Tetragonal Ti4Zn3Hg from first principles

Ti4Zn3Hg was built from TiHg (P4/mmm) by replacing 75% of the Hg by Cu in an ordered pattern, then replacing Cu by Zn.

Structure relaxed by r2SCAN in a DFT program. Relaxed separately: the hybrid HSE06, PBEsol and the machine-learned potential MACE-MPA-0.

Computing times, on virtual CPUs of a shared AMD EPYC server
Method | k-points | One run
r2SCAN | 9×9×9 | 1.9 min on 1 CPU
PBEsol | 9×9×9 | 71 s on 1 CPU
r2SCAN (second run) | 9×9×9 | 69 s on 1 CPU
HSE06 | 7×7×7 | 71 s on 12 CPUs
MACE-MPA-0 | n/a | under 1 s on 1 CPU
One run is the wall time to compute the 8-atom cell from scratch, at fixed geometry with those k-points, plus any analysis of its bands, orbitals and charges, which differs between methods.

r2SCAN tends to overstate a metal's moments. HSE06 tends to make a metal's bands too wide and its moments too large, so a GGA is often nearer to measurement. The density of states is a broadened average over interpolated bands, and can be 20% or more from the value at the Fermi level itself. The spins were started parallel, and another order may lie lower.

Property | r2SCAN | HSE06 | PBEsol | MACE-MPA-0
Formation energy (eV/atom) | −0.216 | −0.220 | −0.182 | −0.135
Spin moment per atom (μB) | 0.46 | 0.49 | 0.15 | n/a
Volume per atom (Å³) | 16.22 | 16.37 | 15.66 | 16.37
Bulk modulus (GPa) | n/a | n/a | 120 | 117
Density of states at E_F (states/eV per atom) | 0.51 | 0.35 | 1.11 | n/a
Shear modulus (GPa) | n/a | n/a | 40 | 52
Highest phonon at Γ (cm⁻¹) | 260 | 264 | 283 | 261

It has no band gap in r2SCAN, and the states at the Fermi level are mainly Ti d. It has none in HSE06 either.

At 0 K, r2SCAN finds no imaginary vibration at the zone centre.

The crystal is tetragonal, I4/mmm (No. 139), with a = 5.700 Å, c = 7.988 Å. Its sites are Ti 8f (1/4, 1/4, 1/4); Zn 4c (0, 1/2, 0), 2b (0, 0, 1/2); Hg 2a (0, 0, 0).